Relaxed structures from a DFT study of interstitial Al in GeAsSe (Pnna)

They can include metastable forms and reference structures, such as a clean host or a free molecule. Learned potentials proposed many of the starting structures, and made any amorphous part.

A periodic cell (AlAs16Ge16Se16, charge -1), relaxed in HSE06:
49
Lattice="10.1717 0 0 0 10.1885 0 0 0 11.9088" pbc="T T T"
Al 6.106 6.738 0.3
As 4.956 4.734 1.33
Se 0.402 8.645 1.265
Se 7.09 1.493 1.394
Se 2.283 1.619 1.396
Se 4.989 8.742 1.379
As 9.809 4.027 1.6
As 2.868 5.921 1.642
As 8.165 5.833 1.748
Ge 1.273 0.053 2.787
Ge 9.281 7.621 2.943
Ge 6.254 10.107 2.948
Ge 8.544 2.451 3.001
Ge 3.815 2.585 3.076
Ge 3.816 7.572 3.142
Ge 1.31 4.835 3.228
Ge 6.364 5.125 3.252
As 9.708 0.813 4.391
As 8.04 9.175 4.378
As 2.747 9.256 4.496
As 4.563 0.694 4.57
Se 0.438 6.57 4.589
Se 2.068 3.223 4.73
Se 7.161 3.427 4.675
Se 5.474 6.795 4.658
Se 4.717 3.482 7.147
Se 2.738 6.624 7.103
As 7.401 1.079 7.32
Se 9.804 3.591 7.264
Se 8.17 6.893 7.289
As 0.44 9.465 7.43
As 5.638 9.492 7.353
As 2.161 0.997 7.469
Ge 3.621 5.021 8.539
Ge 8.949 5.21 8.73
Ge 6.204 2.608 8.785
Ge 1.498 7.731 8.803
Ge 3.91 0.095 8.932
Ge 0.981 2.568 8.949
Ge 6.671 7.847 8.874
Ge 8.805 10.084 9.074
As 5.407 6.018 9.868
As 7.168 4.36 10.193
As 2.1 4.291 10.294
As 0.434 6.078 10.309
Se 3.091 8.59 10.357
Se 4.816 1.648 10.459
Se 9.736 1.594 10.522
Se 7.689 8.088 10.994

A periodic cell (AlAs16Ge16Se16, charge -2, net moment 1 μB), relaxed in HSE06:
49
Lattice="10.1717 0 0 0 10.1885 0 0 0 11.9088" pbc="T T T"
Se 1.624 2.483 0.698
Al 3.156 0.656 0.897
Se 7.105 1.524 1.431
As 9.616 4.28 1.413
Se 0.444 8.289 1.387
Se 5.2 8.757 1.479
As 4.779 4.185 1.644
As 3.03 5.861 1.6
As 7.892 6.035 1.685
Ge 1.517 10.04 2.612
Ge 3.801 2.211 2.751
Ge 8.717 2.505 2.873
Ge 1.262 4.875 2.989
Ge 6.353 10.143 3.045
Ge 9.192 7.504 3.075
Ge 3.939 7.561 3.158
Ge 6.369 5.036 3.268
As 9.988 0.835 4.182
Se 2.176 3.143 4.306
As 8.219 9.3 4.416
Se 0.429 6.394 4.633
As 2.874 9.223 4.593
As 4.718 0.805 4.671
Se 7.433 3.452 4.654
Se 5.465 6.653 4.726
Se 4.725 3.55 7.18
Se 9.921 3.472 7.304
Se 8.062 6.683 7.25
Se 3.026 6.929 7.284
As 7.181 0.85 7.406
As 2.156 0.909 7.533
As 0.417 9.34 7.48
As 5.466 9.266 7.501
Ge 8.955 5.082 8.722
Ge 3.802 5.155 8.67
Ge 6.134 2.575 8.82
Ge 6.631 7.627 8.911
Ge 8.865 0.056 9.013
Ge 1.086 2.534 9.038
Ge 1.504 7.698 8.952
Ge 3.821 0.018 9.104
As 7.25 4.218 10.267
As 5.527 5.941 10.27
As 0.422 5.965 10.323
As 2.211 4.266 10.409
Se 8.053 8.616 10.521
Se 9.79 1.532 10.609
Se 4.715 1.622 10.58
Se 2.825 8.796 10.71

A periodic cell (AlAs16Ge16Se16, charge -3), relaxed in HSE06:
49
Lattice="10.1717 0 0 0 10.1885 0 0 0 11.9088" pbc="T T T"
Se 1.578 2.565 0.741
Al 3.128 0.712 0.79
As 9.581 4.318 1.416
Se 0.408 8.337 1.378
Se 7.118 1.521 1.454
Se 5.369 8.635 1.543
As 3.038 5.867 1.602
As 4.775 4.182 1.653
As 7.846 6.082 1.702
Ge 1.525 10.095 2.58
Ge 3.747 2.202 2.736
Ge 8.732 2.524 2.884
Ge 1.249 4.892 2.972
Ge 9.171 7.542 3.078
Ge 6.376 10.138 3.075
Ge 3.973 7.555 3.161
Ge 6.354 5.045 3.284
As 10.003 0.862 4.206
Se 2.163 3.186 4.322
As 8.24 9.325 4.463
Se 0.421 6.425 4.617
As 2.868 9.221 4.562
As 4.7 0.794 4.66
Se 7.439 3.465 4.662
Se 5.409 6.59 4.783
Se 4.758 3.553 7.114
Se 8.076 6.685 7.229
Se 3.005 6.875 7.215
Se 9.93 3.437 7.276
As 7.189 0.83 7.41
As 0.44 9.3 7.486
As 5.447 9.265 7.545
As 2.179 0.877 7.555
Ge 3.8 5.128 8.61
Ge 8.963 5.06 8.683
Ge 6.107 2.56 8.8
Ge 6.639 7.604 8.901
Ge 8.883 0.029 9.008
Ge 1.089 2.518 9.025
Ge 1.58 7.682 8.974
Ge 3.811 0.017 9.187
As 7.258 4.202 10.207
As 5.521 5.913 10.229
As 0.421 5.939 10.276
As 2.218 4.252 10.382
Se 8.058 8.591 10.517
Se 9.788 1.529 10.601
Se 4.729 1.615 10.648
Se 2.745 8.907 10.839

A periodic cell (AlAs16Ge16Se16, charge +3), relaxed in DD-RSH-CAM:
49
Lattice="10.1717 0 0 0 10.1885 0 0 0 11.9088" pbc="T T T"
Al 3.791 0.006 0.177
Se 0.458 8.543 1.32
Se 5.336 8.725 1.325
Se 2.276 1.46 1.381
Se 7.208 1.606 1.354
As 8.096 5.89 1.507
As 4.719 4.185 1.589
As 9.809 4.166 1.565
As 2.97 5.895 1.551
Ge 6.379 0.06 2.904
Ge 9.178 7.57 2.938
Ge 1.249 10.073 2.914
Ge 8.643 2.556 2.999
Ge 3.941 7.581 3.048
Ge 3.706 2.556 3.111
Ge 6.414 5.085 3.135
Ge 1.275 5.071 3.16
As 9.728 0.855 4.406
As 8.046 9.224 4.378
As 4.695 0.833 4.529
Se 5.573 6.787 4.542
As 2.929 9.262 4.512
Se 2.11 3.404 4.606
Se 0.393 6.67 4.641
Se 7.261 3.518 4.664
Se 4.66 3.451 7.349
Se 9.767 3.509 7.291
Se 7.987 6.684 7.268
Se 2.942 6.761 7.334
As 2.036 0.938 7.406
As 5.595 9.323 7.398
As 7.303 0.916 7.51
As 0.325 9.345 7.486
Ge 3.809 0.026 8.81
Ge 3.791 5.11 8.802
Ge 8.871 5.106 8.763
Ge 1.349 7.607 8.844
Ge 6.247 2.632 8.882
Ge 6.598 7.657 8.92
Ge 1.008 2.579 8.952
Ge 8.897 0.024 9.16
Se 4.461 1.673 10.445
As 2.08 4.285 10.377
As 7.204 4.275 10.415
As 0.343 6.003 10.383
As 5.475 6 10.352
Se 3.13 8.556 10.413
Se 9.818 1.604 10.63
Se 7.968 8.616 10.599

A periodic cell (AlAs16Ge16Se16, charge +2, net moment 1 μB), relaxed in DD-RSH-CAM:
49
Lattice="10.1717 0 0 0 10.1885 0 0 0 11.9088" pbc="T T T"
Al 3.923 0.033 0.208
Se 0.461 8.55 1.335
Se 2.318 1.453 1.386
Se 7.178 1.592 1.395
Se 5.413 8.717 1.394
As 9.781 4.206 1.512
As 2.984 5.914 1.542
As 8.068 5.939 1.487
As 4.718 4.186 1.598
Ge 1.267 10.081 2.923
Ge 6.405 0.049 2.988
Ge 8.669 2.571 2.981
Ge 9.169 7.59 2.953
Ge 3.696 2.56 3.126
Ge 1.263 5.078 3.118
Ge 6.425 5.087 3.129
Ge 3.973 7.577 3.065
As 9.764 0.888 4.428
As 8.101 9.246 4.453
As 2.937 9.255 4.523
As 4.684 0.849 4.574
Se 2.077 3.422 4.593
Se 0.381 6.645 4.635
Se 5.572 6.746 4.577
Se 7.292 3.536 4.661
Se 4.69 3.514 7.276
Se 9.744 3.488 7.276
Se 2.904 6.721 7.269
Se 7.962 6.67 7.268
As 2.034 0.899 7.398
As 0.281 9.319 7.386
As 5.553 9.325 7.446
As 7.283 0.904 7.491
Ge 6.222 2.644 8.839
Ge 3.774 5.12 8.761
Ge 8.872 5.093 8.761
Ge 1.354 7.637 8.835
Ge 3.763 0.006 8.883
Ge 1 2.55 8.925
Ge 6.585 7.648 8.934
Ge 8.898 10.175 9.108
As 2.082 4.249 10.343
As 0.344 5.959 10.349
As 5.446 5.99 10.345
Se 4.483 1.707 10.436
As 7.18 4.273 10.381
Se 9.811 1.562 10.598
Se 3.091 8.619 10.554
Se 7.975 8.608 10.599

A periodic cell (AlAs16Ge16Se16, charge +1), relaxed in DD-RSH-CAM:
49
Lattice="10.1717 0 0 0 10.1885 0 0 0 11.9088" pbc="T T T"
Al 0.83 6.522 0.559
Se 5.449 8.592 1.267
Se 0.009 8.732 1.314
Se 2.009 1.551 1.465
Se 7.077 1.698 1.471
As 9.909 4.437 1.485
As 4.792 3.935 1.6
As 7.959 5.876 1.613
As 3.03 5.79 1.663
Ge 6.273 10.167 2.835
Ge 4.102 7.586 2.909
Ge 8.78 2.508 3.049
Ge 1.182 10.119 2.966
Ge 3.508 2.428 3.07
Ge 8.95 7.546 3.084
Ge 6.383 4.89 3.231
Ge 1.285 5.043 3.26
As 2.9 9.115 4.414
As 4.584 0.735 4.468
As 7.859 9.208 4.469
As 9.636 0.711 4.565
Se 5.445 6.584 4.58
Se 0.409 6.767 4.62
Se 7.318 3.411 4.778
Se 2.214 3.486 4.761
Se 3.073 6.691 7.177
Se 4.85 3.505 7.268
Se 9.826 3.547 7.309
Se 7.994 6.676 7.29
As 0.441 9.388 7.389
As 2.197 0.939 7.468
As 5.542 9.361 7.521
As 7.282 0.921 7.566
Ge 3.913 5.102 8.697
Ge 1.655 7.748 8.733
Ge 8.809 5.07 8.772
Ge 1.069 2.546 8.934
Ge 6.616 7.676 8.948
Ge 6.167 2.571 9.01
Ge 3.85 0.067 9.09
Ge 8.978 10.185 9.098
As 0.587 5.995 10.038
As 2.241 4.222 10.287
As 5.481 6.02 10.356
As 7.209 4.279 10.464
Se 2.97 8.588 10.518
Se 9.839 1.605 10.593
Se 4.652 1.678 10.609
Se 8.096 8.57 10.569

A periodic cell (AlAs16Ge16Se16, net moment 1 μB), relaxed in DD-RSH-CAM:
49
Lattice="10.1717 0 0 0 10.1885 0 0 0 11.9088" pbc="T T T"
Al 1.412 3.39 0.335
Se 7.202 1.509 1.343
As 2.69 5.389 1.316
Se 2.452 1.368 1.388
Se 5.418 8.49 1.359
Se 0.439 8.593 1.408
As 4.726 4.121 1.615
As 7.972 6.022 1.573
As 9.623 4.232 1.825
Ge 6.313 10.073 2.819
Ge 3.775 7.556 2.937
Ge 9.159 7.639 3.009
Ge 1.277 10.152 2.975
Ge 3.711 2.513 3.122
Ge 8.488 2.473 3.051
Ge 6.259 5.235 3.207
Ge 1.272 5.037 3.261
As 8.01 9.271 4.428
As 4.773 0.838 4.513
As 9.705 0.894 4.473
As 2.989 9.338 4.533
Se 7.154 3.584 4.646
Se 2.131 3.362 4.675
Se 0.382 6.681 4.681
Se 5.398 6.839 4.672
Se 4.81 3.509 7.238
Se 9.679 3.477 7.199
Se 2.981 6.818 7.15
Se 7.956 6.71 7.261
As 2.208 0.889 7.445
As 0.409 9.376 7.468
As 7.282 0.91 7.557
As 5.542 9.368 7.571
Ge 4.012 5.257 8.574
Ge 1.059 2.595 8.75
Ge 8.876 5.112 8.702
Ge 1.552 7.707 8.836
Ge 6.159 2.59 8.966
Ge 6.68 7.725 8.988
Ge 3.831 0.056 9.122
Ge 8.997 0.105 9.175
As 2.185 4.343 9.968
As 0.426 6.011 10.214
As 5.51 6.044 10.335
As 7.236 4.306 10.367
Se 2.932 8.6 10.548
Se 4.698 1.673 10.607
Se 8.16 8.607 10.605
Se 10.035 1.967 10.7

A periodic cell (AlAs16Ge16Se16, charge -1), relaxed in DD-RSH-CAM:
49
Lattice="10.1717 0 0 0 10.1885 0 0 0 11.9088" pbc="T T T"
Al 6.103 6.746 0.304
As 4.958 4.713 1.326
Se 0.403 8.647 1.266
Se 7.085 1.493 1.395
Se 2.284 1.631 1.389
Se 4.986 8.743 1.375
As 9.806 4.024 1.594
As 2.876 5.911 1.639
As 8.158 5.832 1.737
Ge 1.281 0.059 2.783
Ge 9.28 7.618 2.939
Ge 6.243 10.106 2.946
Ge 8.536 2.453 3.002
Ge 3.815 2.589 3.076
Ge 3.816 7.571 3.14
Ge 1.308 4.835 3.223
Ge 6.358 5.129 3.253
As 9.709 0.813 4.389
As 8.035 9.175 4.373
As 2.754 9.26 4.499
As 4.565 0.703 4.584
Se 0.436 6.57 4.588
Se 2.07 3.23 4.732
Se 7.158 3.432 4.677
Se 5.469 6.796 4.667
Se 4.712 3.487 7.147
Se 2.733 6.617 7.1
As 7.401 1.089 7.314
Se 9.802 3.585 7.276
Se 8.168 6.883 7.283
As 5.645 9.485 7.325
As 0.438 9.459 7.427
As 2.161 0.995 7.471
Ge 3.618 5.021 8.547
Ge 8.945 5.209 8.737
Ge 6.203 2.619 8.786
Ge 1.501 7.727 8.804
Ge 3.924 0.094 8.92
Ge 6.673 7.85 8.867
Ge 0.985 2.569 8.961
Ge 8.8 10.085 9.068
As 5.411 6.017 9.876
As 7.171 4.358 10.213
As 2.112 4.284 10.322
As 0.439 6.07 10.317
Se 3.105 8.586 10.345
Se 4.82 1.648 10.458
Se 9.733 1.587 10.525
Se 7.685 8.107 10.991

A periodic cell (AlAs16Ge16Se16, charge -2, net moment 1 μB), relaxed in DD-RSH-CAM:
49
Lattice="10.1717 0 0 0 10.1885 0 0 0 11.9088" pbc="T T T"
Se 1.623 2.473 0.708
Al 3.164 0.648 0.894
Se 7.101 1.525 1.431
As 9.615 4.278 1.405
Se 0.444 8.292 1.384
Se 5.209 8.748 1.477
As 4.778 4.187 1.636
As 3.029 5.865 1.593
As 7.89 6.038 1.678
Ge 1.516 10.042 2.615
Ge 3.796 2.215 2.752
Ge 8.715 2.506 2.873
Ge 1.262 4.873 2.986
Ge 6.352 10.141 3.043
Ge 9.193 7.505 3.074
Ge 3.943 7.56 3.158
Ge 6.368 5.037 3.267
As 9.987 0.838 4.191
Se 2.175 3.147 4.312
As 8.217 9.3 4.424
Se 0.428 6.391 4.632
As 2.873 9.221 4.598
As 4.716 0.806 4.672
Se 7.433 3.454 4.656
Se 5.462 6.648 4.731
Se 4.725 3.554 7.178
Se 8.062 6.683 7.25
Se 9.92 3.474 7.303
Se 3.028 6.928 7.281
As 7.184 0.852 7.4
As 2.158 0.912 7.527
As 0.418 9.341 7.472
As 5.468 9.266 7.494
Ge 8.955 5.083 8.724
Ge 3.8 5.155 8.672
Ge 6.133 2.578 8.819
Ge 6.633 7.627 8.912
Ge 1.504 7.697 8.948
Ge 8.866 0.056 9.014
Ge 1.085 2.537 9.038
Ge 3.822 0.017 9.102
As 7.25 4.217 10.276
As 5.524 5.943 10.278
As 0.424 5.967 10.33
As 2.213 4.264 10.418
Se 8.056 8.614 10.523
Se 9.787 1.535 10.609
Se 4.716 1.623 10.579
Se 2.828 8.789 10.705

A periodic cell (AlAs16Ge16Se16, charge -3), relaxed in DD-RSH-CAM:
49
Lattice="10.1717 0 0 0 10.1885 0 0 0 11.9088" pbc="T T T"
Al 3.138 0.702 0.784
Se 1.579 2.556 0.751
As 9.579 4.317 1.411
Se 0.408 8.342 1.377
Se 7.116 1.523 1.454
Se 5.377 8.628 1.542
As 4.774 4.181 1.646
As 3.037 5.869 1.596
As 7.842 6.086 1.694
Ge 1.527 10.099 2.583
Ge 3.739 2.204 2.739
Ge 8.73 2.524 2.885
Ge 1.249 4.89 2.97
Ge 9.171 7.542 3.077
Ge 6.375 10.138 3.073
Ge 3.975 7.555 3.16
Ge 6.353 5.046 3.282
As 10.001 0.864 4.216
Se 2.161 3.19 4.331
As 8.238 9.324 4.47
Se 0.421 6.423 4.616
As 2.866 9.218 4.569
As 4.697 0.795 4.663
Se 7.439 3.468 4.663
Se 5.406 6.587 4.786
Se 4.758 3.556 7.112
Se 8.077 6.684 7.23
Se 3.008 6.873 7.213
Se 9.93 3.441 7.275
As 7.192 0.831 7.402
As 2.182 0.882 7.548
As 0.441 9.304 7.479
As 5.45 9.265 7.539
Ge 3.799 5.128 8.612
Ge 8.964 5.061 8.686
Ge 6.108 2.562 8.796
Ge 6.641 7.604 8.903
Ge 8.883 0.03 9.01
Ge 1.087 2.521 9.026
Ge 1.578 7.679 8.966
Ge 3.813 0.015 9.185
As 7.257 4.201 10.217
As 5.519 5.915 10.239
As 0.423 5.942 10.285
As 2.221 4.252 10.391
Se 8.063 8.589 10.519
Se 9.787 1.531 10.602
Se 4.732 1.62 10.642
Se 2.742 8.893 10.826

A periodic cell (AlAs16Ge16Se16, charge +2, atomic moments summing to 0.6 μB), relaxed in r2SCAN+rVV10:
49
Lattice="10.1717 0 0 0 10.1885 0 0 0 11.9088" pbc="T T T"
Al 3.921 0.03 0.213
Se 0.442 8.567 1.328
Se 2.32 1.473 1.377
Se 7.211 1.588 1.375
Se 5.416 8.713 1.388
As 9.799 4.202 1.492
As 2.988 5.915 1.546
As 8.071 5.932 1.499
As 4.726 4.181 1.575
Ge 1.278 10.086 2.923
Ge 6.42 0.058 2.986
Ge 8.69 2.577 2.976
Ge 9.148 7.61 2.959
Ge 3.714 2.572 3.127
Ge 1.255 5.09 3.12
Ge 6.403 5.104 3.132
Ge 3.945 7.594 3.073
As 9.78 0.898 4.43
As 8.099 9.263 4.475
As 4.688 0.849 4.567
Se 2.096 3.443 4.6
Se 0.352 6.644 4.648
Se 5.534 6.753 4.597
As 2.921 9.256 4.553
Se 7.306 3.557 4.656
Se 4.711 3.51 7.273
Se 9.76 3.487 7.267
Se 2.89 6.707 7.256
Se 7.942 6.663 7.261
As 2.039 0.887 7.401
As 0.268 9.307 7.376
As 5.537 9.308 7.423
As 7.285 0.884 7.48
Ge 6.246 2.628 8.835
Ge 3.774 5.113 8.759
Ge 8.864 5.085 8.755
Ge 1.34 7.632 8.824
Ge 1.018 2.547 8.926
Ge 6.561 7.647 8.932
Ge 3.769 10.183 8.885
Ge 8.9 10.176 9.111
As 0.337 5.956 10.344
Se 4.499 1.702 10.445
As 2.086 4.249 10.355
As 7.184 4.257 10.391
As 5.445 5.979 10.351
Se 9.831 1.557 10.609
Se 3.078 8.614 10.567
Se 7.961 8.608 10.601

A periodic cell (AlAs16Ge16Se16, charge -2, atomic moments summing to 0.5 μB), relaxed in r2SCAN+rVV10:
49
Lattice="10.1717 0 0 0 10.1885 0 0 0 11.9088" pbc="T T T"
Se 7.353 1.397 1.187
Se 5.441 8.576 1.312
Se 0.384 8.665 1.292
Se 2.138 1.571 1.372
As 7.962 5.933 1.475
As 9.76 4.226 1.567
As 4.649 4.254 1.613
As 2.913 5.982 1.614
Ge 6.346 10.175 2.804
Ge 9.079 7.66 2.875
Ge 1.31 10.142 2.903
Ge 8.681 2.504 2.967
Ge 3.557 2.571 2.995
Ge 4.021 7.616 3.095
Ge 6.371 5.043 3.233
Ge 1.22 5.113 3.183
As 4.707 0.929 4.426
As 8.008 9.284 4.392
As 9.763 0.864 4.455
As 2.979 9.341 4.527
Se 7.16 3.283 4.649
Se 0.235 6.711 4.622
Se 2.126 3.521 4.672
Se 5.424 6.627 4.748
Se 4.714 3.537 7.167
Se 2.731 6.723 7.243
As 5.443 9.373 7.242
As 7.305 0.972 7.303
Se 9.757 3.781 7.263
As 1.96 0.891 7.458
Se 7.976 7.006 7.574
As 0.178 9.344 7.696
Ge 3.805 5.145 8.646
Ge 6.235 2.627 8.75
Ge 0.997 2.669 8.835
Ge 3.799 0.044 8.868
Ge 8.913 5.294 8.918
Ge 1.443 7.678 9.031
Ge 6.372 7.964 9.156
Ge 8.661 0.141 9.288
As 2.295 4.133 10.244
As 7.145 4.316 10.331
As 5.388 5.998 10.286
Se 4.958 1.436 10.448
Se 9.759 1.866 10.542
As 0.561 5.897 10.508
Se 3.029 8.675 10.506
Al 7.002 9.55 11.003
Se 8.554 7.737 11.21
